CaZrTe3 (P63/mmc)

This crystal was modelled from BaZrSe3 (P63/mmc) by replacing Se by Te, then replacing Ba by Ca.

PBE: plane-wave DFT (GPAW), gave the structure
PET-OMat-S: machine-learned potential, relaxed for itself

Computing times, on virtual CPUs of a shared server
Method | k-points | One run
PBE (GPAW) | 5×5×5 | 3.3 min on 2 CPUs
PET-OMat-S | n/a | under 1 s on 1 CPU
One run is the wall time to compute the 10-atom cell from scratch, at fixed geometry with those k-points, plus any analysis of its bands, orbitals and charges, which differs between methods.

A machine-learned potential finds that this structure, once disturbed, distorts and gains at least 224 meV per atom. The density of states is a broadened average over interpolated bands, and can be 20% or more from the value at the Fermi level itself. In a related crystal, the density of states at E_F still moved on a denser k-mesh.

Hexagonal, P63/mmc (No. 194), with a = 7.657 Å, c = 6.432 Å
Te 6h (0.1811, 0.3623, 1/4)
Zr 2a (0, 0, 0)
Ca 2d (2/3, 1/3, 1/4)

Formation energy (eV/atom): PBE gives −0.854, PET-OMat-S gives −0.855
Volume per atom (Å³): PBE gives 32.66, PET-OMat-S gives 32.87
Density of states at E_F (states/eV per atom): PBE gives 0.46

It has no band gap in PBE, and the states at the Fermi level are mainly Te p and Zr d.

At 0 K, PET-OMat-S finds it unstable, with imaginary vibration at the zone centre (down to 134i cm⁻¹).